Monoclinic PdPt3Ni6 from first principles

This crystal was built from Pt2Ni3 (Pm) by replacing 25% of the Pt by Pd in an ordered pattern.

Method
Structure relaxed by r2SCAN in our DFT code. Also run on that structure: the hybrid HSE06 (our DFT code).

Computing times, on virtual CPUs of a shared AMD EPYC server
Method | k-points | One run
r2SCAN (our DFT code) | 5×11×4 | 2.9 min on 2 CPUs
r2SCAN (VASP) | 5×11×4 | not given
MS1 (VASP) | 5×11×4 | not given
r2SCAN (our DFT code, second run) | 5×11×4 | 2.2 min on 2 CPUs
HISS (our DFT code) | 5×10×4 | 3.5 min on 12 CPUs
HSE06 (our DFT code) | 5×10×4 | 3.5 min on 12 CPUs
PBEsol+DMFT (w2dynamics) | 14×6×4 | not given
One run is the wall time to compute the 10-atom cell from scratch, at fixed geometry with those k-points, plus any analysis of its bands, orbitals and charges, which differs between methods. DMFT's k-points and times are for primitive cells, which can have fewer atoms, and one run covers its bands and all the iterations of its loop.

r2SCAN tends to overstate a metal's moments. HSE06 tends to make a metal's bands too wide and its moments too large, so a GGA is often nearer to measurement. The density of states is a broadened average over interpolated bands, and can be 20% or more from the value at the Fermi level itself. Bulk PdPt3Ni6 was computed with parallel spins. At its relaxed geometry under PBEsol, the lower of two antiparallel starts ends about 25 meV per magnetic atom higher, and no other order was tried. That test may not hold for r2SCAN, which finds much larger moments. The k-mesh alone can make changes of about 3% in the density of states, so its trend here is hardly resolved.

Structure
data_PdPt3Ni6
_symmetry_space_group_name_H-M 'Pm'
_symmetry_Int_Tables_number 6
_cell_length_a 6.343
_cell_length_b 2.674
_cell_length_c 7.727
_cell_angle_alpha 90
_cell_angle_beta 104.03
_cell_angle_gamma 90
loop_
_atom_site_label
_atom_site_fract_x
_atom_site_fract_y
_atom_site_fract_z
Ni1 0.0026 0 0.9989
Ni2 0.8219 0 0.4006
Ni3 0.6265 0 0.8174
Ni4 0.4396 0 0.2155
Ni5 0.9095 0.5 0.725
Ni6 0.7213 0.5 0.1058
Pd1 0.2046 0 0.6124
Pt1 0.5404 0.5 0.5108
Pt2 0.3256 0.5 0.9275
Pt3 0.1121 0.5 0.2897

Properties
Property | Method and value
Formation energy (eV/atom) | r2SCAN gives −0.070
Spin moment per atom (μB) | r2SCAN gives 0.63, HSE06 gives 0.78
Volume per atom (Å³) | r2SCAN gives 12.71
Density of states within 0.4 eV of E_F (states/eV per atom) | r2SCAN gives 0.88, HSE06 gives 0.31

It has no band gap in r2SCAN, and the states at the Fermi level are mainly Ni d. It has none in HISS or HSE06 either. PBEsol in our DFT code disagrees on the density of states within 0.4 eV of E_F, giving 1.48 states/eV per atom. Dynamical mean-field theory (PBEsol+DMFT in w2dynamics; U = 8.5 eV and J = 0.93 eV on Ni d; U = 5.1 eV and J = 0.7 eV on Pd d) describes the paramagnet at 600 K. Such results depend on U and J. The paramagnet is a Fermi liquid. It has a mass enhancement of 2.1 and no large unscreened d moment.

Stability
At 0 K, the machine-learned potential MACE-MPA-0 finds no imaginary vibration in a supercell of 80 atoms. Its r2SCAN energy of mixing from Pt2Ni3 and Pd2Ni3 in the Pm structure is −15 meV/atom.